Crystal record: Ti4MoAlN2 (P-6m2)

Ti4MoAlN2 was derived from Ti4CrAlN2 (P-6m2; itself made from Ti2AlN by substitution) by replacing Cr by Mo.

Quantum ESPRESSO relaxed the cell in PBEsol, with GBRV 1.5 ultrasoft PBEsol pseudopotentials, cutoffs of 50 Ry for the orbitals and 400 Ry for the density, and Gaussian smearing of 0.1 eV. A copy was also relaxed with the machine-learned potential MACE-MPA-0.

Computing times, on virtual CPUs of a shared server
Method | k-points | One run
PBEsol (Quantum ESPRESSO) | 15×15×3 | 2.5 min on 8 CPUs
r2SCAN (VASP) | 15×15×3 | not given
MACE-MPA-0 | n/a | under 1 s on 1 CPU
One run is the wall time to compute the 8-atom cell from scratch, at fixed geometry with those k-points, plus any analysis of its bands, orbitals and charges, which differs between methods.

A machine-learned potential finds that this structure, once disturbed, distorts and gains at least 33 meV per atom. The density of states is a broadened average over interpolated bands, and can be 20% or more from the value at the Fermi level itself.

Property | Method and value
Formation energy (eV/atom) | PBEsol gives −1.128, MACE-MPA-0 gives −1.080
Volume per atom (Å³) | PBEsol gives 12.78, MACE-MPA-0 gives 13.11
Density of states at E_F (states/eV per atom) | PBEsol gives 0.71

It has no band gap in PBEsol, and the states at the Fermi level are mainly Ti d and Mo d.

At 0 K, MACE-MPA-0 finds it unstable, with imaginary vibration at the zone centre (down to 49i cm⁻¹).

The crystal is hexagonal (P-6m2). Its primitive cell in extended XYZ format, in Å:
8
Lattice="2.9208 0 0 -1.4604 2.5295 0 0 0 13.8409" pbc="T T T"
N 1.46 0.843 10.33
N 1.46 0.843 3.511
Al 0 0 6.92
Ti 0 0 11.507
Ti 0 1.686 4.685
Ti 0 1.686 9.156
Ti 0 0 2.333
Mo 0 1.686 0